Relaxed structures: In5Sn2Bi4

Films of In5Sn2Bi4 were cut with (001) or (100) faces. Each has the bulk's composition, and bare surfaces. Indices refer to the conventional cell of the ordered crystal (P2/m). The in-plane lattice was held at the bulk's, and all atoms relaxed.

The (001) surface of In5Sn2Bi4 (P2/m), 11.0 Å film, relaxed in PBEsol:
11
Lattice="8.3448 0 0 0 3.358 0 0 0 22.5849" pbc="T T F"
Sn 4.573 0 7.013
Bi 1.693 1.679 7.089
In 7.462 0 8.125
Bi 4.969 1.679 9.722
In 2.097 0 9.786
In 7.743 0 11.292
In 5.044 0 12.799
Bi 2.171 1.679 12.863
In 8.023 0 14.46
Bi 5.448 1.679 15.495
Sn 2.568 0 15.572

The (100) surface of In5Sn2Bi4 (P2/m), 8.3 Å film, relaxed in PBEsol:
11
Lattice="3.358 0 0 0 10.9671 0 0 0 20.2348" pbc="T T F"
Sn 0 6.904 6.92
In 0 1.716 7.507
Bi 1.679 9.729 7.502
Bi 1.679 4.523 8.531
In 0 7.56 9.73
In 0 10.51 10.117
In 0 2.492 10.504
Bi 1.679 5.529 11.704
Bi 1.679 0.323 12.733
In 0 8.336 12.728
Sn 0 3.148 13.315
